Computed properties of Y4Al2O (I4/mmm)

Y4Al2O was modelled from Y4In2O (I4/mmm) by replacing In by Al.

How was it computed?
Our DFT code relaxed the cell in PBEsol, with our DFT code's soft PAW datasets, plane waves to 420 eV, Gaussian smearing of 0.1 eV. A copy was also relaxed with the hybrid HSE06 (our DFT code), the machine-learned potential MACE-MPA-0 and r2SCAN (our DFT code).

Computing times, on virtual CPUs of a shared AMD EPYC server
Method | k-points | One run
PBEsol (our DFT code) | 9×9×9 | 22 s on 1 CPU
r2SCAN (our DFT code) | 9×9×9 | 43 s on 1 CPU
OFR2 (VASP) | 9×9×9 | not given
HSE12 (our DFT code) | 7×7×7 | 39 s on 6 CPUs
HSE06 (our DFT code) | 7×7×7 | 33 s on 6 CPUs
MACE-MPA-0 | n/a | under 1 s on 1 CPU
One run is the wall time to compute the 7-atom cell from scratch, at fixed geometry with those k-points, plus any analysis of its bands, orbitals and charges, which differs between methods.

HSE06 tends to make a metal's bands too wide and its moments too large, so a GGA is often nearer to measurement. The density of states is a broadened average over interpolated bands, and can be 20% or more from the value at the Fermi level itself. A review of the runs doubts the density of states, as the average over energy may be far from the value at the Fermi level itself, and can even change the other way.

What does the calculation predict?
Property | PBEsol | HSE06 | MACE-MPA-0 | r2SCAN
Formation energy (eV/atom) | −1.056 | −1.125 | −1.065 | −1.150
Volume per atom (Å³) | 23.26 | 24.09 | 24.21 | 24.11
Bulk modulus (GPa) | 72 | n/a | 63 | n/a
Density of states at E_F (states/eV per atom) | 0.60 | 0.26 | n/a | 0.41
Shear modulus (GPa) | 33 | n/a | 29 | n/a
Debye temperature from elasticity (K) | 321 | n/a | 304 | n/a
Highest phonon at Γ (cm⁻¹) | 457 | 438 | 398 | n/a

It has no band gap in PBEsol, and the states at the Fermi level are mainly Y d. It has none in HSE12 or HSE06 either.

What is known of its stability?
At 0 K, PBEsol finds no imaginary vibration in a supercell of 189 atoms.

Where are the atoms?
data_Y4Al2O
_symmetry_space_group_name_H-M 'I4/mmm'
_symmetry_Int_Tables_number 139
_cell_length_a 4.542
_cell_length_b 4.542
_cell_length_c 15.785
_cell_angle_alpha 90
_cell_angle_beta 90
_cell_angle_gamma 90
loop_
_atom_site_label
_atom_site_fract_x
_atom_site_fract_y
_atom_site_fract_z
O1 0 0 0
Y1 0 0.5 0
Y2 0 0 0.1701
Al1 0 0 0.3644